Relaxed structures: PdCu2Se4

One point defect at a time was put into PdCu2Se4: Se vacancy (next to 2 Cu and 2 Pd); Cu-on-Se antisite (next to 2 Cu and 2 Pd); Se-on-Pd antisite. The perfect cell has 28 atoms. Its lattice was held, and the atoms relaxed.

PdCu2Se4 (Imma), relaxed in r2SCAN+D3(BJ)-ATM:
{"group": "Imma", "cell": {"a": 7.079, "b": 7.295, "c": 10.599}, "sites": [["Cu", "4c", 0.25, 0.25, 0.25], ["Cu", "4e", 0, 0.25, 0.6398], ["Pd", "4a", 0, 0, 0], ["Se", "8h", 0, 0.0181, 0.2369], ["Se", "8i", 0.2438, 0.25, 0.0071]]}

A neutral Se vacancy (next to 2 Cu and 2 Pd) in PdCu2Se4 (Imma), 28-atom cell, relaxed in r2SCAN:
27
Lattice="-7.1137 0 0 0 -7.3228 0 0 0 10.6448" pbc="T T T"
Se -5.474 -5.492 0.025
Se -1.922 -5.492 0.025
Pd -0.118 -7.306 0.065
Pd -0.118 -3.678 0.065
Cu -3.658 -5.492 1.583
Se -0.072 -3.455 2.507
Se -0.072 -0.206 2.507
Cu -1.854 -1.831 2.651
Se -3.638 -3.46 2.813
Cu -5.44 -1.831 2.769
Se -3.638 -0.201 2.813
Cu -0.03 -5.492 3.779
Pd -3.614 -7.3 5.333
Se -1.862 -5.492 5.312
Pd -3.614 -3.685 5.333
Se -5.352 -5.492 5.394
Se -5.319 -1.831 5.36
Se -1.919 -1.831 5.57
Cu -7.004 -1.831 6.955
Se -3.549 -7.148 7.829
Se -3.549 -3.836 7.829
Cu -1.796 -5.492 8.001
Cu -5.337 -5.492 8.059
Cu -2.147 -1.831 8.093
Se -0.006 -7.164 8.244
Se -0.006 -3.82 8.244
Se -1.75 -1.831 10.477

A neutral Se vacancy (next to 2 Cu and 2 Pd) in PdCu2Se4 (Imma), 28-atom cell, relaxed in PBEsol:
27
Lattice="-7.0426 0 0 0 -7.3221 0 0 0 10.4438" pbc="T T T"
Pd -0.106 -7.311 0.085
Pd -0.106 -3.672 0.085
Cu -3.618 -5.492 1.512
Se -0.07 -3.468 2.506
Se -0.07 -0.193 2.506
Cu -1.838 -1.831 2.614
Se -3.61 -3.47 2.723
Cu -5.39 -1.831 2.709
Se -3.61 -0.191 2.723
Cu -0.024 -5.492 3.755
Pd -3.578 -7.296 5.225
Pd -3.578 -3.687 5.225
Se -5.251 -1.831 5.227
Se -1.849 -5.492 5.274
Se -5.29 -5.492 5.356
Se -1.905 -1.831 5.374
Cu -6.967 -1.831 6.765
Se -3.509 -7.18 7.703
Se -3.509 -3.803 7.703
Cu -5.291 -5.492 7.895
Cu -1.78 -5.492 7.853
Cu -2.112 -1.831 7.964
Se -0.016 -7.191 8.076
Se -0.016 -3.792 8.076
Se -1.716 -1.831 10.35
Se -5.439 -5.492 10.42
Se -1.879 -5.492 10.407

A neutral Se vacancy (next to 2 Cu and 2 Pd) in PdCu2Se4 (Imma), 28-atom cell, relaxed in r2SCAN+D3(BJ)-ATM:
27
Lattice="-7.0793 0 0 0 -7.2955 0 0 0 10.599" pbc="T T T"
Se -5.441 -5.472 0.01
Se -1.908 -5.472 0.013
Pd -0.11 -7.286 0.068
Pd -0.11 -3.657 0.068
Cu -3.635 -5.472 1.568
Se -0.066 -3.45 2.504
Se -0.066 -0.197 2.504
Cu -1.839 -1.824 2.643
Cu -5.408 -1.824 2.745
Se -3.617 -3.455 2.794
Se -3.617 -0.193 2.794
Cu -0.029 -5.472 3.774
Pd -3.595 -7.273 5.312
Se -1.846 -5.472 5.313
Pd -3.595 -3.67 5.312
Se -5.297 -1.824 5.322
Se -5.33 -5.472 5.389
Se -1.898 -1.824 5.518
Cu -6.968 -1.824 6.91
Se -3.545 -7.141 7.807
Se -3.545 -3.802 7.807
Cu -5.32 -5.472 8.017
Cu -1.805 -5.472 7.975
Cu -2.126 -1.824 8.061
Se -0.016 -7.147 8.204
Se -0.016 -3.797 8.204
Se -1.755 -1.824 10.451

A neutral Cu-on-Se antisite (next to 2 Cu and 2 Pd) in PdCu2Se4 (Imma), 28-atom cell, relaxed in r2SCAN:
28
Lattice="-7.1137 0 0 0 -7.3228 0 0 0 10.6448" pbc="T T T"
Pd -0.006 -3.649 0.028
Pd -0.006 -0.012 0.028
Se -1.716 -1.831 0.088
Cu -3.586 -5.492 1.51
Se -7.092 -3.5 2.5
Se -7.092 -0.161 2.5
Cu -5.363 -1.831 2.656
Cu -1.774 -1.831 2.678
Se -3.593 -3.496 2.77
Se -3.593 -0.166 2.77
Cu 0 -5.492 3.821
Pd -3.587 -3.656 5.311
Se -5.31 -1.831 5.302
Se -1.857 -1.831 5.255
Pd -3.587 -0.006 5.311
Se -5.303 -5.492 5.403
Se -1.85 -5.492 5.368
Cu -0.047 -1.831 6.824
Se -3.56 -7.172 7.838
Se -3.56 -3.812 7.838
Cu -5.35 -5.492 8.001
Cu -1.765 -5.492 8.033
Se -7.098 -7.208 8.186
Se -7.098 -3.776 8.186
Cu -3.254 -1.831 9
Se -5.399 -5.492 10.591
Se -1.816 -5.492 10.61
Cu -5.328 -1.831 10.619

A neutral Cu-on-Se antisite (next to 2 Cu and 2 Pd) in PdCu2Se4 (Imma), 28-atom cell, relaxed in PBEsol:
28
Lattice="-7.0426 0 0 0 -7.3221 0 0 0 10.4438" pbc="T T T"
Pd -7.036 -3.645 0.036
Cu -5.248 -1.831 0.007
Pd -7.036 -0.016 0.036
Se -1.673 -1.831 0.122
Cu -3.534 -5.492 1.453
Se -7.032 -3.51 2.489
Se -7.032 -0.151 2.489
Cu -5.324 -1.831 2.582
Cu -1.766 -1.831 2.63
Se -3.568 -3.498 2.684
Se -3.568 -0.163 2.684
Cu -0.008 -5.492 3.779
Se -1.859 -1.831 5.129
Pd -3.56 -3.655 5.207
Se -5.255 -1.831 5.16
Pd -3.56 -0.006 5.207
Se -5.245 -5.492 5.329
Se -1.849 -5.492 5.309
Cu -0.048 -1.831 6.667
Se -3.526 -7.176 7.714
Se -3.526 -3.807 7.714
Cu -5.297 -5.492 7.846
Cu -1.738 -5.492 7.867
Se -7.021 -7.217 8.01
Se -7.021 -3.766 8.01
Cu -3.25 -1.831 8.871
Se -5.348 -5.492 10.363
Se -1.753 -5.492 10.373

A neutral Cu-on-Se antisite (next to 2 Cu and 2 Pd) in PdCu2Se4 (Imma), 28-atom cell, relaxed in r2SCAN+D3(BJ)-ATM:
28
Lattice="-7.0793 0 0 0 -7.2955 0 0 0 10.599" pbc="T T T"
Pd -0.001 -3.631 0.028
Pd -0.001 -0.017 0.028
Se -1.716 -1.824 0.095
Cu -3.564 -5.472 1.502
Se -7.057 -3.491 2.494
Se -7.057 -0.157 2.494
Cu -5.336 -1.824 2.639
Cu -1.766 -1.824 2.667
Se -3.576 -3.486 2.754
Se -3.576 -0.162 2.754
Cu -0.002 -5.472 3.803
Se -1.845 -1.824 5.229
Se -1.838 -5.472 5.348
Pd -3.572 -3.642 5.288
Se -5.291 -1.824 5.273
Pd -3.572 -0.006 5.288
Se -5.284 -5.472 5.381
Cu -0.046 -1.824 6.791
Se -3.547 -7.147 7.809
Se -3.547 -3.796 7.809
Cu -5.328 -5.472 7.965
Cu -1.759 -5.472 7.999
Se -7.066 -7.185 8.146
Se -7.066 -3.759 8.146
Cu -3.25 -1.824 8.969
Se -5.365 -5.472 10.543
Se -1.801 -5.472 10.563
Cu -5.281 -1.824 10.581

A neutral Se-on-Pd antisite in PdCu2Se4 (Imma), 28-atom cell, relaxed in r2SCAN:
{"group": "P2/m", "cell": {"a": 7.323, "b": 7.114, "c": 10.645, "beta": 90.0}, "sites": [["Cu", "2m", 0.245, 0, 0.6355], ["Cu", "2n", 0.2457, 0.5, 0.8554], ["Cu", "4o", 0.2516, 0.2493, 0.251], ["Pd", "1a", 0, 0, 0], ["Pd", "1f", 0, 0.5, 0.5], ["Pd", "1h", 0.5, 0.5, 0.5], ["Se", "1d", 0.5, 0, 0], ["Se", "2m", 0.0172, 0, 0.2378], ["Se", "2m", 0.4815, 0, 0.2487], ["Se", "2n", 0.0226, 0.5, 0.2645], ["Se", "2n", 0.485, 0.5, 0.2642], ["Se", "4o", 0.2389, 0.2543, 0.0084], ["Se", "4o", 0.2495, 0.2582, 0.4921]]}

A neutral Se-on-Pd antisite in PdCu2Se4 (Imma), 28-atom cell, relaxed in PBEsol:
{"group": "P2/m", "cell": {"a": 7.322, "b": 7.043, "c": 10.444, "beta": 90.0}, "sites": [["Cu", "2m", 0.2438, 0, 0.633], ["Cu", "2n", 0.2446, 0.5, 0.8563], ["Cu", "4o", 0.2529, 0.2487, 0.2504], ["Pd", "1a", 0, 0, 0], ["Pd", "1f", 0, 0.5, 0.5], ["Pd", "1h", 0.5, 0.5, 0.5], ["Se", "1d", 0.5, 0, 0], ["Se", "2m", 0.0177, 0, 0.2402], ["Se", "2m", 0.4831, 0, 0.2516], ["Se", "2n", 0.0238, 0.5, 0.2621], ["Se", "2n", 0.4857, 0.5, 0.2617], ["Se", "4o", 0.2379, 0.2537, 0.0106], ["Se", "4o", 0.2497, 0.2596, 0.4894]]}

A neutral Se-on-Pd antisite in PdCu2Se4 (Imma), 28-atom cell, relaxed in r2SCAN+D3(BJ)-ATM:
{"group": "P2/m", "cell": {"a": 7.295, "b": 7.079, "c": 10.599, "beta": 90.0}, "sites": [["Cu", "2m", 0.2449, 0, 0.6356], ["Cu", "2n", 0.2459, 0.5, 0.8552], ["Cu", "4o", 0.2516, 0.2492, 0.2509], ["Pd", "1a", 0, 0, 0], ["Pd", "1f", 0, 0.5, 0.5], ["Pd", "1h", 0.5, 0.5, 0.5], ["Se", "1d", 0.5, 0, 0], ["Se", "2m", 0.0169, 0, 0.238], ["Se", "2m", 0.4818, 0, 0.2489], ["Se", "2n", 0.0223, 0.5, 0.2641], ["Se", "2n", 0.485, 0.5, 0.2638], ["Se", "4o", 0.2391, 0.255, 0.0085], ["Se", "4o", 0.2495, 0.2575, 0.492]]}
